Crystal record: Gd3CSb (Pm-3m)

The starting structure is that of Gd3SnC (Pm-3m), with Sn replaced by Sb.

Structure relaxed by PBE in the program VASP. Also run on that structure: all-electron LDA (VWN) (FLEUR). Relaxed separately: the machine-learned potential PET-OMat-S.

Computing times, on virtual CPUs of a shared server
Method | k-points | One run
PBE (VASP) | 8×8×8 | 2.8 min on 16 CPUs
PET-OMat-S | n/a | under 1 s on 1 CPU
One run is the wall time to compute the 5-atom cell from scratch, at fixed geometry with those k-points, plus any analysis of its bands, orbitals and charges, which differs between methods.

The density of states is a broadened average over interpolated bands, and can be 20% or more from the value at the Fermi level itself. The orbitals' densities at the program's own Fermi level add up to more than the PBE density of states. Two such values in three are over 10% too low, and some by half. The formation energy's elemental references include diamond-cubic C. PBE: Without U the 4f levels lie too near the Fermi level. LDA (VWN): The open 4f shell is treated as ordinary bands, which puts it at or too near the Fermi level, so gaps aren't realistic. The spins were started parallel, and another order may lie lower. The k-mesh alone can make changes of about 3% in the density of states, so its trend here is hardly resolved.

The crystal is cubic (Pm-3m). Its primitive cell in extended XYZ format, in Å:
5
Lattice="3.4861 0 3.4861 3.4861 0 -3.4861 0 4.9301 0" pbc="T T T"
C 0 0 0
Sb 3.486 2.465 0
Gd 1.743 0 1.743
Gd 1.743 0 -1.743
Gd 0 2.465 0

At 0 K, PET-OMat-S finds no imaginary vibration in a supercell of 40 atoms.

Property | PBE | PET-OMat-S | LDA (VWN)
Formation energy (eV/atom) | −0.658 | −0.653 | n/a
Spin moment per atom (μB) | 4.29 | n/a | 4.23
Volume per atom (Å³) | 23.97 | 24.05 | n/a
Bulk modulus (GPa) | n/a | 75 | n/a
Density of states at E_F (states/eV per atom) | 0.88 | n/a | 1.04

It has no band gap in PBE, and the states at the Fermi level are mainly Gd f and Gd d.